Relaxed structures: PtAlO4

In PtAlO4, a fraction x of the Pt atoms was replaced by Ni. Every composition used one cell of 12 atoms with 2 of these sites, and the atoms and the lattice relaxed.

PtAlO4 (Pmmm), relaxed in BEEF-vdW (VASP):
{"group": "Pmmm", "cell": {"a": 3.067, "b": 6.385, "c": 6.391}, "sites": [["Al", "1b", 0.5, 0, 0], ["Al", "1e", 0, 0.5, 0], ["O", "2m", 0, 0.1959, 0], ["O", "2n", 0, 0.3059, 0.5], ["O", "2s", 0.5, 0, 0.2992], ["O", "2t", 0.5, 0.5, 0.1893], ["Pt", "1c", 0, 0, 0.5], ["Pt", "1h", 0.5, 0.5, 0.5]]}

PtAlO4 (Pmmm), relaxed in TPSS (VASP):
{"group": "Pmmm", "cell": {"a": 3.055, "b": 6.337, "c": 6.34}, "sites": [["Al", "1b", 0.5, 0, 0], ["Al", "1e", 0, 0.5, 0], ["O", "2m", 0, 0.196, 0], ["O", "2n", 0, 0.3062, 0.5], ["O", "2s", 0.5, 0, 0.2995], ["O", "2t", 0.5, 0.5, 0.1893], ["Pt", "1c", 0, 0, 0.5], ["Pt", "1h", 0.5, 0.5, 0.5]]}

NiPtAl2O8 (Pmmm), relaxed in PBEsol (VASP):
{"group": "Pmmm", "cell": {"a": 2.938, "b": 6.199, "c": 6.224}, "sites": [["Al", "1b", 0.5, 0, 0], ["Al", "1e", 0, 0.5, 0], ["Ni", "1c", 0, 0, 0.5], ["O", "2m", 0, 0.1967, 0], ["O", "2n", 0, 0.2952, 0.5], ["O", "2s", 0.5, 0, 0.3112], ["O", "2t", 0.5, 0.5, 0.1917], ["Pt", "1h", 0.5, 0.5, 0.5]]}

NiPtAl2O8 (Pmmm), relaxed in BEEF-vdW (VASP):
{"group": "Pmmm", "cell": {"a": 2.975, "b": 6.309, "c": 6.31}, "sites": [["Al", "1b", 0.5, 0, 0], ["Al", "1c", 0, 0, 0.5], ["Ni", "1h", 0.5, 0.5, 0.5], ["O", "2m", 0, 0.1903, 0], ["O", "2n", 0, 0.3084, 0.5], ["O", "2s", 0.5, 0, 0.3037], ["O", "2t", 0.5, 0.5, 0.2039], ["Pt", "1e", 0, 0.5, 0]]}

NiPtAl2O8 (Pmmm), relaxed in TPSS (VASP):
{"group": "Pmmm", "cell": {"a": 2.957, "b": 6.243, "c": 6.258}, "sites": [["Al", "1b", 0.5, 0, 0], ["Al", "1e", 0, 0.5, 0], ["Ni", "1c", 0, 0, 0.5], ["O", "2m", 0, 0.1965, 0], ["O", "2n", 0, 0.295, 0.5], ["O", "2s", 0.5, 0, 0.3096], ["O", "2t", 0.5, 0.5, 0.1903], ["Pt", "1h", 0.5, 0.5, 0.5]]}

NiAlO4 (Pmmm), spin-polarized, unstable to distortion according to a learned potential, relaxed in PBEsol (VASP):
{"group": "Pmmm", "cell": {"a": 2.867, "b": 6.107, "c": 6.119}, "sites": [["Al", "1b", 0.5, 0, 0], ["Al", "1e", 0, 0.5, 0], ["Ni", "1c", 0, 0, 0.5], ["Ni", "1h", 0.5, 0.5, 0.5], ["O", "2m", 0, 0.1978, 0], ["O", "2n", 0, 0.305, 0.5], ["O", "2s", 0.5, 0, 0.31], ["O", "2t", 0.5, 0.5, 0.2013]]}

NiAlO4 (Pmmm), spin-polarized, unstable to distortion according to a learned potential, relaxed in BEEF-vdW (VASP):
{"group": "Pmmm", "cell": {"a": 2.909, "b": 6.218, "c": 6.221}, "sites": [["Al", "1b", 0.5, 0, 0], ["Al", "1c", 0, 0, 0.5], ["Ni", "1e", 0, 0.5, 0], ["Ni", "1h", 0.5, 0.5, 0.5], ["O", "2m", 0, 0.1982, 0], ["O", "2n", 0, 0.3075, 0.5], ["O", "2s", 0.5, 0, 0.3027], ["O", "2t", 0.5, 0.5, 0.1948]]}
